Monoclinic Ta2WNb2MoC3N3 from first principles

Ta2WNb2MoC3N3 was built from TaNbCN (P3m1; itself made from NbN by substitution) by replacing 33.3% of the Ta by W in an ordered pattern, then replacing 33.3% of the Nb by Mo in an ordered pattern.

Structure relaxed by r2SCAN in the program VASP. Relaxed separately: the machine-learned potential PET-OMat-S.

Computing times, on virtual CPUs of a shared Intel Xeon server
Method | k-points | One run
r2SCAN (VASP) | 7×7×6 | not given
r2SCAN (GPAW) | 7×7×6 | 11 min on 8 CPUs
r2SCAN+rVV10 (VASP) | 7×7×6 | not given
PET-OMat-S | n/a | under 1 s on 1 CPU
One run is the wall time to compute the 12-atom cell from scratch, at fixed geometry with those k-points, plus any analysis of its bands, orbitals and charges, which differs between methods.

The formation energy's elemental references include diamond-cubic C. The density of states is a broadened average over interpolated bands, and can be 20% or more from the value at the Fermi level itself.

Property | Method and value
Formation energy (eV/atom) | r2SCAN gives −0.749, PET-OMat-S gives −0.586
Volume per atom (Å³) | r2SCAN gives 10.61, PET-OMat-S gives 10.73
Bulk modulus (GPa) | PET-OMat-S gives 319
Density of states within 0.4 eV of E_F (states/eV per atom) | r2SCAN gives 0.29

It has no band gap in r2SCAN.

At 0 K, PET-OMat-S finds no imaginary vibration in a supercell of 48 atoms. Its r2SCAN energy of mixing from Ta2WNb3C3N3 and Ta2WMo3C3N3 in the P31m structure is −18 meV/atom.

The crystal is monoclinic (Cm). Its primitive cell in extended XYZ format, in Å:
12
Lattice="4.4672 -2.5791 0.0006 -0.0019 5.1549 -0.0003 0.0006 -0.0003 5.5299" pbc="T T T"
C 0.015 0.022 5.525
C 2.976 0 5.525
C 1.476 2.553 5.525
N 0.017 0.027 2.771
N 2.976 0 2.771
N 1.473 2.548 2.771
Mo 4.462 -0.858 1.35
Nb 2.979 1.718 1.359
Nb 1.487 4.293 1.359
W 1.49 0.858 4.185
Ta 0 3.435 4.168
Ta 2.98 -1.719 4.168